Relaxed structures: YSb

In YSb, one Sb atom in 16 was replaced by Si, S or Se. All runs used one cell of 32 atoms, in which the atoms and the lattice relaxed.

Si substituting for Sb in YSb (Fm-3m), 1 in 16, relaxed in PBEsol (VASP):
{"group": "Im-3m", "cell": {"a": 12.196}, "sites": [["Sb", "6b", 0, 0, 0.5], ["Sb", "24h", 0, 0.25, 0.25], ["Si", "2a", 0, 0, 0], ["Y", "8c", 0.25, 0.25, 0.25], ["Y", "12d", 0, 0.25, 0.5], ["Y", "12e", 0, 0, 0.2411]]}

S substituting for Sb in YSb (Fm-3m), 1 in 16, relaxed in PBEsol (VASP):
{"group": "Im-3m", "cell": {"a": 12.172}, "sites": [["S", "2a", 0, 0, 0], ["Sb", "6b", 0, 0, 0.5], ["Sb", "24h", 0, 0.2492, 0.2492], ["Y", "8c", 0.25, 0.25, 0.25], ["Y", "12d", 0, 0.25, 0.5], ["Y", "12e", 0, 0, 0.2432]]}

Se substituting for Sb in YSb (Fm-3m), 1 in 16, relaxed in PBEsol (VASP):
{"group": "Im-3m", "cell": {"a": 12.195}, "sites": [["Sb", "6b", 0, 0, 0.5], ["Sb", "24h", 0, 0.2494, 0.2494], ["Se", "2a", 0, 0, 0], ["Y", "8c", 0.25, 0.25, 0.25], ["Y", "12d", 0, 0.25, 0.5], ["Y", "12e", 0, 0, 0.247]]}
